Monoclinic AgAuAl2O4 from first principles

This crystal was built from AgBO2 (C2/c) by replacing 50% of the Ag by Au in an ordered pattern, then replacing B by Al.

Method
r2SCAN+D3(BJ): meta-GGA DFT (VASP), gave the structure
HSE06+D3: hybrid DFT (VASP), relaxed for itself
rev-vdW-DF2: plane-wave DFT (VASP), relaxed for itself
MACE-MPA-0+D3(BJ): machine-learned potential, relaxed for itself

Computing times, on virtual CPUs of a shared Intel Xeon server
Method | k-points | One run
r2SCAN+D3(BJ) (VASP) | 6×6×7 | not given
r2SCAN+D3(BJ) (GPAW) | 6×6×7 | 5.2 min on 8 CPUs
rev-vdW-DF2 (VASP) | 6×6×7 | not given
r2SCAN+rVV10 (VASP) | 6×6×7 | not given
MGGAC (VASP) | 6×6×7 | not given
HSE06+D3 (VASP) | 3×3×4 | not given
DD-PBE0 (VASP) | 3×3×4 | not given
MACE-MPA-0+D3(BJ) | n/a | under 1 s on 1 CPU
One run is the wall time to compute the 8-atom cell from scratch, at fixed geometry with those k-points, plus any analysis of its bands, orbitals and charges, which differs between methods. One run of DD-PBE0 (VASP) leaves out the run for its permittivity. Semilocal runs correct the energies, forces and stresses of HSE06+D3 (VASP) for a coarse k-mesh, and a single run's time leaves them out.

The cell's proportions changed by 30% as it relaxed. HSE06+D3 (VASP): In tests on layered crystals, this functional mostly had a layer's own lattice within 1%, but put the layers 2 to 3% too far apart. The HSE06+D3 k-mesh is coarse, which can put its gap about 0.05 eV off.

Structure
The crystal is monoclinic (C2). Its primitive cell in POSCAR format:
AgAuAl2O4
1.0
3.3069 -4.1555 -0.2544
3.3069 4.1555 -0.2544
-1.777 0 4.7861
Al O Au Ag
2 4 1 1
Direct
0.5012 0.4988 0.25
0.4993 0.5007 0.75
0.7465 0.5579 0.5848
0.2419 0.4365 0.4112
0.4421 0.2535 0.9152
0.5635 0.7581 0.0888
0.9058 0.0942 0.25
0.0997 0.9003 0.75

Al has 4 O at 1.75 to 1.80 Å.

Properties
Method | Band gap (eV) | Formation energy (eV/atom) | Volume per atom (Å³) | Harmonic-mean electron mass (m_e)
r2SCAN+D3(BJ) | 1.84 | −1.862 | 15.97 | 0.676
HSE06+D3 | 3.12 | n/a | 17.00 | n/a
rev-vdW-DF2 | 1.52 | −1.809 | 16.53 | 0.658
MACE-MPA-0+D3(BJ) | n/a | −1.766 | 16.45 | n/a

In r2SCAN+D3(BJ) the gap is indirect; the valence edge is mainly Ag d and Au d.

Stability
At 0 K, MACE-MPA-0+D3(BJ) finds almost no stiffness against one strain.